Relaxed structures: WAl4

In WAl4, one W atom in 5 was replaced by V, Mo or Ta. All runs used one cell of 25 atoms, in which the atoms and the lattice relaxed.

V substituting for W in WAl4 (I4/m), 1 in 5, relaxed in PBE (Quantum ESPRESSO):
{"group": "I4/m", "cell": {"a": 6.536, "c": 18.013}, "sites": [["Al", "8h", 0.1083, 0.7026, 0.5], ["Al", "16i", 0.1089, 0.7018, 0.3001], ["Al", "16i", 0.1099, 0.707, 0.0997], ["V", "2a", 0, 0, 0], ["W", "4e", 0, 0, 0.2008], ["W", "4e", 0, 0, 0.3999]]}

Mo substituting for W in WAl4 (I4/m), 1 in 5, relaxed in PBE (Quantum ESPRESSO):
{"group": "I4/m", "cell": {"a": 6.568, "c": 17.866}, "sites": [["Al", "8h", 0.108, 0.702, 0.5], ["Al", "16i", 0.1094, 0.7025, 0.3001], ["Al", "16i", 0.1095, 0.7033, 0.0997], ["Mo", "2a", 0, 0, 0], ["W", "4e", 0, 0, 0.1998], ["W", "4e", 0, 0, 0.3999]]}

Ta substituting for W in WAl4 (I4/m), 1 in 5, relaxed in PBE (Quantum ESPRESSO):
{"group": "I4/m", "cell": {"a": 6.561, "c": 18.121}, "sites": [["Al", "8h", 0.1109, 0.7082, 0.5], ["Al", "16i", 0.1093, 0.7029, 0.2995], ["Al", "16i", 0.1108, 0.7006, 0.102], ["Ta", "2a", 0, 0, 0], ["W", "4e", 0, 0, 0.2006], ["W", "4e", 0, 0, 0.399]]}
